Relaxed structures: Hf2TiW3C2

Biaxial strain was applied to Hf2TiW3C2 in the (0001) plane. Positive strain is tensile. The atoms and the rest of the lattice relaxed, so that the only stress is the imposed one.

Hf2TiW3C2 (P3m1), unstable to distortion according to a learned potential, relaxed in r2SCAN (VASP):
{"group": "P3m1", "cell": {"a": 3.05, "c": 14.788}, "sites": [["C", "1b", "1/3", "2/3", 0.0012], ["C", "1b", "1/3", "2/3", 0.4986], ["Hf", "1a", 0, 0, 0.2486], ["Hf", "1c", "2/3", "1/3", 0.7524], ["Ti", "1a", 0, 0, 0.5798], ["W", "1a", 0, 0, 0.9206], ["W", "1c", "2/3", "1/3", 0.0822], ["W", "1c", "2/3", "1/3", 0.4166]]}

Hf2TiW3C2 (P3m1), +0.75% biaxial strain in the (0001) plane, relaxed in r2SCAN (VASP):
{"group": "P3m1", "cell": {"a": 3.072, "c": 14.713}, "sites": [["C", "1b", "1/3", "2/3", 0.0013], ["C", "1b", "1/3", "2/3", 0.4983], ["Hf", "1a", 0, 0, 0.2485], ["Hf", "1c", "2/3", "1/3", 0.7528], ["Ti", "1a", 0, 0, 0.5794], ["W", "1a", 0, 0, 0.9211], ["W", "1c", "2/3", "1/3", 0.0818], ["W", "1c", "2/3", "1/3", 0.4166]]}

Hf2TiW3C2 (P3m1), +0.75% biaxial strain in the (0001) plane, relaxed in PBEsol (GPAW):
{"group": "P3m1", "cell": {"a": 3.051, "c": 14.675}, "sites": [["C", "1b", "1/3", "2/3", 0.0009], ["C", "1b", "1/3", "2/3", 0.4989], ["Hf", "1a", 0, 0, 0.249], ["Hf", "1c", "2/3", "1/3", 0.7524], ["Ti", "1a", 0, 0, 0.5788], ["W", "1a", 0, 0, 0.9211], ["W", "1c", "2/3", "1/3", 0.081], ["W", "1c", "2/3", "1/3", 0.4179]]}

Hf2TiW3C2 (P3m1), +1.5% biaxial strain in the (0001) plane, relaxed in r2SCAN (VASP):
{"group": "P3m1", "cell": {"a": 3.095, "c": 14.642}, "sites": [["C", "1b", "1/3", "2/3", 0.0013], ["C", "1b", "1/3", "2/3", 0.4981], ["Hf", "1a", 0, 0, 0.2486], ["Hf", "1c", "2/3", "1/3", 0.7532], ["Ti", "1a", 0, 0, 0.579], ["W", "1a", 0, 0, 0.9216], ["W", "1c", "2/3", "1/3", 0.0816], ["W", "1c", "2/3", "1/3", 0.4166]]}

Hf2TiW3C2 (P3m1), +1.5% biaxial strain in the (0001) plane, relaxed in PBEsol (GPAW):
{"group": "P3m1", "cell": {"a": 3.074, "c": 14.603}, "sites": [["C", "1b", "1/3", "2/3", 0.001], ["C", "1b", "1/3", "2/3", 0.4987], ["Hf", "1a", 0, 0, 0.249], ["Hf", "1c", "2/3", "1/3", 0.7527], ["Ti", "1a", 0, 0, 0.5783], ["W", "1a", 0, 0, 0.9215], ["W", "1c", "2/3", "1/3", 0.0808], ["W", "1c", "2/3", "1/3", 0.418]]}

Hf2TiW3C2 (P3m1), +2.25% biaxial strain in the (0001) plane, relaxed in r2SCAN (VASP):
{"group": "P3m1", "cell": {"a": 3.118, "c": 14.573}, "sites": [["C", "1b", "1/3", "2/3", 0.0014], ["C", "1b", "1/3", "2/3", 0.4978], ["Hf", "1a", 0, 0, 0.2487], ["Hf", "1c", "2/3", "1/3", 0.7535], ["Ti", "1a", 0, 0, 0.5785], ["W", "1a", 0, 0, 0.9219], ["W", "1c", "2/3", "1/3", 0.0814], ["W", "1c", "2/3", "1/3", 0.4167]]}

Hf2TiW3C2 (P3m1), +2.25% biaxial strain in the (0001) plane, relaxed in PBEsol (GPAW):
{"group": "P3m1", "cell": {"a": 3.097, "c": 14.531}, "sites": [["C", "1b", "1/3", "2/3", 0.0011], ["C", "1b", "1/3", "2/3", 0.4984], ["Hf", "1a", 0, 0, 0.2492], ["Hf", "1c", "2/3", "1/3", 0.7529], ["Ti", "1a", 0, 0, 0.5778], ["W", "1a", 0, 0, 0.9218], ["W", "1c", "2/3", "1/3", 0.0806], ["W", "1c", "2/3", "1/3", 0.4182]]}

Hf2TiW3C2 (P3m1), +2.25% biaxial strain in the (0001) plane, other dimensions held, relaxed in r2SCAN (VASP):
{"group": "P3m1", "cell": {"a": 3.118, "c": 14.789}, "sites": [["C", "1b", "1/3", "2/3", 0.0017], ["C", "1b", "1/3", "2/3", 0.4973], ["Hf", "1a", 0, 0, 0.2485], ["Hf", "1c", "2/3", "1/3", 0.7543], ["Ti", "1a", 0, 0, 0.5775], ["W", "1a", 0, 0, 0.9229], ["W", "1c", "2/3", "1/3", 0.081], ["W", "1c", "2/3", "1/3", 0.4168]]}

Hf2TiW3C2 (P3m1), +2.25% biaxial strain in the (0001) plane, other dimensions held, relaxed in PBEsol (GPAW):
{"group": "P3m1", "cell": {"a": 3.097, "c": 14.752}, "sites": [["C", "1b", "1/3", "2/3", 0.0015], ["C", "1b", "1/3", "2/3", 0.4978], ["Hf", "1a", 0, 0, 0.249], ["Hf", "1c", "2/3", "1/3", 0.7539], ["Ti", "1a", 0, 0, 0.5765], ["W", "1a", 0, 0, 0.923], ["W", "1c", "2/3", "1/3", 0.0803], ["W", "1c", "2/3", "1/3", 0.4182]]}
